Relaxed structures: AgInTe2

In AgInTe2, every In atom was replaced by Sc, Y, Tl or Bi. Each began in the structure of AgInTe2, and the atoms and the lattice relaxed within its symmetry.

AgInTe2 (I-42d), relaxed in PBEsol+D3 (GPAW):
{"group": "I-42d", "cell": {"a": 6.338, "c": 12.637}, "sites": [["Ag", "4a", 0, 0, 0], ["In", "4b", 0, 0, 0.5], ["Te", "8d", 0.2409, 0.75, 0.125]]}

AgInTe2 (I-42d), relaxed in TM (VASP):
{"group": "I-42d", "cell": {"a": 6.459, "c": 12.715}, "sites": [["Ag", "4a", 0, 0, 0], ["In", "4b", 0, 0, 0.5], ["Te", "8d", 0.2444, 0.75, 0.125]]}

AgInTe2 (I-42d), relaxed in N12-SX (VASP):
{"group": "I-42d", "cell": {"a": 6.519, "c": 12.858}, "sites": [["Ag", "4a", 0, 0, 0], ["In", "4b", 0, 0, 0.5], ["Te", "8d", 0.2476, 0.75, 0.125]]}

AgScTe2 (I-42d), relaxed in r2SCAN (VASP):
{"group": "I-42d", "cell": {"a": 6.471, "c": 13.009}, "sites": [["Ag", "4a", 0, 0, 0], ["Sc", "4b", 0, 0, 0.5], ["Te", "8d", 0.2477, 0.75, 0.625]]}

AgScTe2 (I-42d), relaxed in PBEsol (VASP):
{"group": "I-42d", "cell": {"a": 6.369, "c": 12.9}, "sites": [["Ag", "4a", 0, 0, 0], ["Sc", "4b", 0, 0, 0.5], ["Te", "8d", 0.2481, 0.75, 0.125]]}

AgScTe2 (I-42d), relaxed in TM (VASP):
{"group": "I-42d", "cell": {"a": 6.402, "c": 12.944}, "sites": [["Ag", "4a", 0, 0, 0], ["Sc", "4b", 0, 0, 0.5], ["Te", "8d", 0.249, 0.75, 0.125]]}

AgYTe2 (I-42d), relaxed in r2SCAN (VASP):
{"group": "I-42d", "cell": {"a": 6.595, "c": 13.661}, "sites": [["Ag", "4a", 0, 0, 0], ["Te", "8d", 0.2342, 0.75, 0.125], ["Y", "4b", 0, 0, 0.5]]}

AgYTe2 (I-42d), relaxed in PBEsol (VASP):
{"group": "I-42d", "cell": {"a": 6.488, "c": 13.519}, "sites": [["Ag", "4a", 0, 0, 0], ["Te", "8d", 0.2295, 0.75, 0.125], ["Y", "4b", 0, 0, 0.5]]}

AgYTe2 (I-42d), relaxed in TM (VASP):
{"group": "I-42d", "cell": {"a": 6.483, "c": 13.708}, "sites": [["Ag", "4a", 0, 0, 0], ["Te", "8d", 0.2301, 0.75, 0.125], ["Y", "4b", 0, 0, 0.5]]}

AgYTe2 (I-42d), relaxed in HSE06 (VASP):
{"group": "I-42d", "cell": {"a": 6.613, "c": 13.674}, "sites": [["Ag", "4a", 0, 0, 0], ["Te", "8d", 0.2369, 0.75, 0.125], ["Y", "4b", 0, 0, 0.5]]}

AgTlTe2 (I-42d), relaxed in r2SCAN (VASP):
{"group": "I-42d", "cell": {"a": 6.549, "c": 13.152}, "sites": [["Ag", "4a", 0, 0, 0], ["Te", "8d", 0.2345, 0.75, 0.125], ["Tl", "4b", 0, 0, 0.5]]}

AgTlTe2 (I-42d), relaxed in TM (VASP):
{"group": "I-42d", "cell": {"a": 6.483, "c": 13.062}, "sites": [["Ag", "4a", 0, 0, 0], ["Te", "8d", 0.2329, 0.75, 0.125], ["Tl", "4b", 0, 0, 0.5]]}

AgTlTe2 (I-42d), relaxed in HSE06 (VASP):
{"group": "I-42d", "cell": {"a": 6.554, "c": 13.098}, "sites": [["Ag", "4a", 0, 0, 0], ["Te", "8d", 0.2409, 0.75, 0.125], ["Tl", "4b", 0, 0, 0.5]]}

AgBiTe2 (I-42d), unstable to distortion according to a learned potential, relaxed in PBEsol (VASP):
{"group": "I-42d", "cell": {"a": 6.633, "c": 13.442}, "sites": [["Ag", "4a", 0, 0, 0], ["Bi", "4b", 0, 0, 0.5], ["Te", "8d", 0.2142, 0.75, 0.125]]}

AgBiTe2 (I-42d), unstable to distortion according to a learned potential, relaxed in PBEsol+D3 (GPAW):
{"group": "I-42d", "cell": {"a": 6.536, "c": 13.36}, "sites": [["Ag", "4a", 0, 0, 0], ["Bi", "4b", 0, 0, 0.5], ["Te", "8d", 0.213, 0.75, 0.125]]}

AgBiTe2 (I-42d), unstable to distortion according to a learned potential, relaxed in TM (VASP):
{"group": "I-42d", "cell": {"a": 6.632, "c": 13.543}, "sites": [["Ag", "4a", 0, 0, 0], ["Bi", "4b", 0, 0, 0.5], ["Te", "8d", 0.216, 0.75, 0.125]]}

AgBiTe2 (I-42d), unstable to distortion according to a learned potential, relaxed in N12-SX (VASP):
{"group": "I-42d", "cell": {"a": 6.715, "c": 13.657}, "sites": [["Ag", "4a", 0, 0, 0], ["Bi", "4b", 0, 0, 0.5], ["Te", "8d", 0.2214, 0.75, 0.125]]}

AgBiTe2 (I-42d), unstable to distortion according to a learned potential, relaxed in HSE06 (VASP):
{"group": "I-42d", "cell": {"a": 6.709, "c": 13.694}, "sites": [["Ag", "4a", 0, 0, 0], ["Bi", "4b", 0, 0, 0.5], ["Te", "8d", 0.2235, 0.75, 0.125]]}

AgTlTe2 (I-42d), held on the lattice of AgInTe2, relaxed in r2SCAN (VASP):
{"group": "I-42d", "cell": {"a": 6.515, "c": 12.838}, "sites": [["Ag", "4a", 0, 0, 0], ["Te", "8d", 0.2344, 0.75, 0.125], ["Tl", "4b", 0, 0, 0.5]]}

AgTlTe2 (I-42d), held on the lattice of AgInTe2, relaxed in PBEsol (VASP):
{"group": "I-42d", "cell": {"a": 6.431, "c": 12.768}, "sites": [["Ag", "4a", 0, 0, 0], ["Te", "8d", 0.2305, 0.75, 0.125], ["Tl", "4b", 0, 0, 0.5]]}

AgTlTe2 (I-42d), held on the lattice of AgInTe2, relaxed in TM (VASP):
{"group": "I-42d", "cell": {"a": 6.46, "c": 12.711}, "sites": [["Ag", "4a", 0, 0, 0], ["Te", "8d", 0.233, 0.75, 0.125], ["Tl", "4b", 0, 0, 0.5]]}

AgTlTe2 (I-42d), held on the lattice of AgInTe2, relaxed in HSE06 (VASP):
{"group": "I-42d", "cell": {"a": 6.53, "c": 12.829}, "sites": [["Ag", "4a", 0, 0, 0], ["Te", "8d", 0.2402, 0.75, 0.125], ["Tl", "4b", 0, 0, 0.5]]}
